Relaxed structures: Mg3Rh3In

In Mg3Rh3In, one Rh atom in 12 was replaced by Cu or Ir. All runs used one cell of 28 atoms, in which the atoms and the lattice relaxed.

Mg3Rh3In (R-3m), relaxed in PBEsol:
{"group": "R-3m", "cell": {"a": 8.767, "c": 5.356}, "sites": [["In", "3b", 0, 0, 0.5], ["Mg", "9d", 0, 0.5, 0.5], ["Rh", "9e", 0, 0.5, 0]]}

Mg3Rh3In (R-3m), relaxed in HSE06:
{"group": "R-3m", "cell": {"a": 8.795, "c": 5.353}, "sites": [["In", "3b", 0, 0, 0.5], ["Mg", "9d", 0, 0.5, 0.5], ["Rh", "9e", 0, 0.5, 0]]}

Mg3Rh3In (R-3m), relaxed in HSE12:
{"group": "R-3m", "cell": {"a": 8.781, "c": 5.342}, "sites": [["In", "3b", 0, 0, 0.5], ["Mg", "9d", 0, 0.5, 0.5], ["Rh", "9e", 0, 0.5, 0]]}

Cu substituting for Rh in Mg3Rh3In (R-3m), 1 in 12, relaxed in r2SCAN:
{"group": "C2/m", "cell": {"a": 15.209, "b": 8.79, "c": 8.746, "beta": 124.76}, "sites": [["Cu", "2d", 0, 0.5, 0.5], ["In", "4i", 0.1247, 0, 0.3749], ["In", "4i", 0.1265, 0.5, 0.8768], ["Mg", "4i", 0.1245, 0, 0.8747], ["Mg", "4i", 0.1265, 0.5, 0.3708], ["Mg", "8j", 0.1245, 0.2499, 0.1241], ["Mg", "8j", 0.1273, 0.2445, 0.6275], ["Rh", "2a", 0, 0, 0], ["Rh", "4e", 0.25, 0.25, 0], ["Rh", "4f", 0.25, 0.25, 0.5], ["Rh", "4i", 0.2495, 0.5, 0.249], ["Rh", "8j", 0.0006, 0.2544, 0.2564]]}

Cu substituting for Rh in Mg3Rh3In (R-3m), 1 in 12, relaxed in PBEsol:
{"group": "C2/m", "cell": {"a": 15.18, "b": 8.755, "c": 8.728, "beta": 124.92}, "sites": [["Cu", "2d", 0, 0.5, 0.5], ["In", "4i", 0.1248, 0, 0.375], ["In", "4i", 0.1263, 0.5, 0.8763], ["Mg", "4i", 0.1245, 0, 0.8746], ["Mg", "4i", 0.1262, 0.5, 0.3708], ["Mg", "8j", 0.1245, 0.2499, 0.1242], ["Mg", "8j", 0.127, 0.245, 0.6272], ["Rh", "2a", 0, 0, 0], ["Rh", "4e", 0.25, 0.25, 0], ["Rh", "4f", 0.25, 0.25, 0.5], ["Rh", "4i", 0.2495, 0.5, 0.249], ["Rh", "8j", 0.0005, 0.254, 0.2557]]}

Cu substituting for Rh in Mg3Rh3In (R-3m), 1 in 12, relaxed in HSE06:
{"group": "C2/m", "cell": {"a": 15.185, "b": 8.783, "c": 8.739, "beta": 124.65}, "sites": [["Cu", "2d", 0, 0.5, 0.5], ["In", "4i", 0.1247, 0, 0.3748], ["In", "4i", 0.1269, 0.5, 0.879], ["Mg", "4i", 0.1246, 0, 0.8748], ["Mg", "4i", 0.127, 0.5, 0.3701], ["Mg", "8j", 0.1245, 0.2497, 0.1243], ["Mg", "8j", 0.1279, 0.2434, 0.6282], ["Rh", "2a", 0, 0, 0], ["Rh", "4e", 0.25, 0.25, 0], ["Rh", "4f", 0.25, 0.25, 0.5], ["Rh", "4i", 0.2496, 0.5, 0.2495], ["Rh", "8j", 0.0006, 0.2547, 0.2568]]}

Cu substituting for Rh in Mg3Rh3In (R-3m), 1 in 12, relaxed in HSE12:
{"group": "C2/m", "cell": {"a": 15.151, "b": 8.771, "c": 8.722, "beta": 124.59}, "sites": [["Cu", "2d", 0, 0.5, 0.5], ["In", "4i", 0.1247, 0, 0.3748], ["In", "4i", 0.127, 0.5, 0.8793], ["Mg", "4i", 0.1246, 0, 0.8748], ["Mg", "4i", 0.1272, 0.5, 0.3702], ["Mg", "8j", 0.1245, 0.2497, 0.1243], ["Mg", "8j", 0.1281, 0.2432, 0.6284], ["Rh", "2a", 0, 0, 0], ["Rh", "4e", 0.25, 0.25, 0], ["Rh", "4f", 0.25, 0.25, 0.5], ["Rh", "4i", 0.2496, 0.5, 0.2495], ["Rh", "8j", 0.0006, 0.2548, 0.257]]}

Ir substituting for Rh in Mg3Rh3In (R-3m), 1 in 12, relaxed in r2SCAN:
{"group": "C2/m", "cell": {"a": 15.19, "b": 8.801, "c": 8.768, "beta": 124.98}, "sites": [["In", "4i", 0.1248, 0, 0.3747], ["In", "4i", 0.1258, 0.5, 0.8761], ["Ir", "2d", 0, 0.5, 0.5], ["Mg", "4i", 0.1246, 0, 0.8743], ["Mg", "4i", 0.1258, 0.5, 0.3768], ["Mg", "8j", 0.1246, 0.2501, 0.1246], ["Mg", "8j", 0.1256, 0.2509, 0.6256], ["Rh", "2a", 0, 0, 0], ["Rh", "4e", 0.25, 0.25, 0], ["Rh", "4f", 0.25, 0.25, 0.5], ["Rh", "4i", 0.2499, 0, 0.7498], ["Rh", "8j", 0.0002, 0.2505, 0.2508]]}

Ir substituting for Rh in Mg3Rh3In (R-3m), 1 in 12, relaxed in PBEsol:
{"group": "C2/m", "cell": {"a": 15.167, "b": 8.765, "c": 8.748, "beta": 125.09}, "sites": [["In", "4i", 0.1247, 0, 0.3747], ["In", "4i", 0.1258, 0.5, 0.8762], ["Ir", "2d", 0, 0.5, 0.5], ["Mg", "4i", 0.1245, 0, 0.8743], ["Mg", "4i", 0.1259, 0.5, 0.3767], ["Mg", "8j", 0.1246, 0.2502, 0.1246], ["Mg", "8j", 0.1257, 0.2507, 0.6257], ["Rh", "2a", 0, 0, 0], ["Rh", "4e", 0.25, 0.25, 0], ["Rh", "4f", 0.25, 0.25, 0.5], ["Rh", "4i", 0.25, 0, 0.7498], ["Rh", "8j", 0.0002, 0.2506, 0.251]]}

Ir substituting for Rh in Mg3Rh3In (R-3m), 1 in 12, relaxed in HSE06:
{"group": "C2/m", "cell": {"a": 15.163, "b": 8.794, "c": 8.753, "beta": 124.95}, "sites": [["In", "4i", 0.1247, 0, 0.3747], ["In", "4i", 0.1258, 0.5, 0.8758], ["Ir", "2d", 0, 0.5, 0.5], ["Mg", "4i", 0.1246, 0, 0.8744], ["Mg", "4i", 0.1259, 0.5, 0.3768], ["Mg", "8j", 0.1246, 0.2501, 0.1245], ["Mg", "8j", 0.1257, 0.2508, 0.6256], ["Rh", "2a", 0, 0, 0], ["Rh", "4e", 0.25, 0.25, 0], ["Rh", "4f", 0.25, 0.25, 0.5], ["Rh", "4i", 0.25, 0.5, 0.2499], ["Rh", "8j", 0.0002, 0.2506, 0.251]]}

Ir substituting for Rh in Mg3Rh3In (R-3m), 1 in 12, relaxed in HSE12:
{"group": "C2/m", "cell": {"a": 15.133, "b": 8.782, "c": 8.737, "beta": 124.93}, "sites": [["In", "4i", 0.1247, 0, 0.3747], ["In", "4i", 0.1258, 0.5, 0.8758], ["Ir", "2d", 0, 0.5, 0.5], ["Mg", "4i", 0.1246, 0, 0.8745], ["Mg", "4i", 0.1259, 0.5, 0.3767], ["Mg", "8j", 0.1246, 0.2501, 0.1245], ["Mg", "8j", 0.1257, 0.2508, 0.6256], ["Rh", "2a", 0, 0, 0], ["Rh", "4e", 0.25, 0.25, 0], ["Rh", "4f", 0.25, 0.25, 0.5], ["Rh", "4i", 0.25, 0.5, 0.2499], ["Rh", "8j", 0.0002, 0.2505, 0.251]]}
